Relaxed structures: BaSr

The outermost plane of Ba on both faces of a (10-10) film of BaSr was replaced by Ca, Cs or Eu. The film has 12 atoms in its cell. They relaxed, at the in-plane lattice that an earlier step gave it.

A (10-10) film of BaSr, about 11 Å thick, relaxed in PBEsol:
12
Lattice="4.2517 0 0 0 14.0315 0 0 0 21.5896" pbc="T T F"
Ba 2.126 12.152 6.513
Sr 2.126 5.357 6.586
Ba 0 1.767 7.674
Sr 0 8.735 7.901
Sr 0 5.273 10.113
Ba 0 12.255 10.156
Ba 2.126 1.776 11.434
Sr 2.126 8.758 11.477
Sr 2.126 5.296 13.688
Ba 2.126 12.264 13.916
Sr 0 8.675 15.003
Ba 0 1.879 15.076

A (10-10) film of BaSr, about 11 Å thick, with Ca for the outermost Ba, relaxed in PBEsol:
12
Lattice="4.2517 0 0 0 14.0315 0 0 0 21.5707" pbc="T T F"
Sr 2.126 5.339 6.642
Ca 2.126 12.17 6.901
Ba 0 1.679 7.592
Sr 0 8.809 7.852
Sr 0 5.29 10.133
Ba 0 12.247 10.203
Ba 2.126 1.784 11.368
Sr 2.126 8.741 11.438
Sr 2.126 5.222 13.718
Ba 2.126 12.353 13.979
Ca 0 1.861 14.67
Sr 0 8.692 14.929

A (10-10) film of BaSr, about 11 Å thick, with Cs for the outermost Ba, relaxed in PBEsol:
12
Lattice="4.2517 0 0 0 14.0315 0 0 0 21.5707" pbc="T T F"
Cs 2.126 12.119 5.433
Sr 2.126 5.358 6.526
Ba 0 1.836 7.78
Sr 0 8.687 7.868
Ba 0 12.26 9.927
Sr 0 5.279 10.099
Sr 2.126 8.752 11.472
Ba 2.126 1.772 11.644
Sr 2.126 5.345 13.702
Ba 2.126 12.195 13.791
Sr 0 8.674 15.045
Cs 0 1.913 16.138

A (10-10) film of BaSr, about 11 Å thick, with Eu for the outermost Ba, spin-polarized, relaxed in PBEsol:
12
Lattice="4.2517 0 0 0 14.0315 0 0 0 21.5707" pbc="T T F"
Sr 2.126 5.33 6.662
Eu 2.126 12.161 6.966
Ba 0 1.669 7.556
Sr 0 8.794 7.868
Sr 0 5.281 10.143
Ba 0 12.246 10.305
Ba 2.126 1.785 11.266
Sr 2.126 8.751 11.427
Sr 2.126 5.237 13.703
Ba 2.126 12.363 14.014
Eu 0 1.871 14.605
Sr 0 8.702 14.909
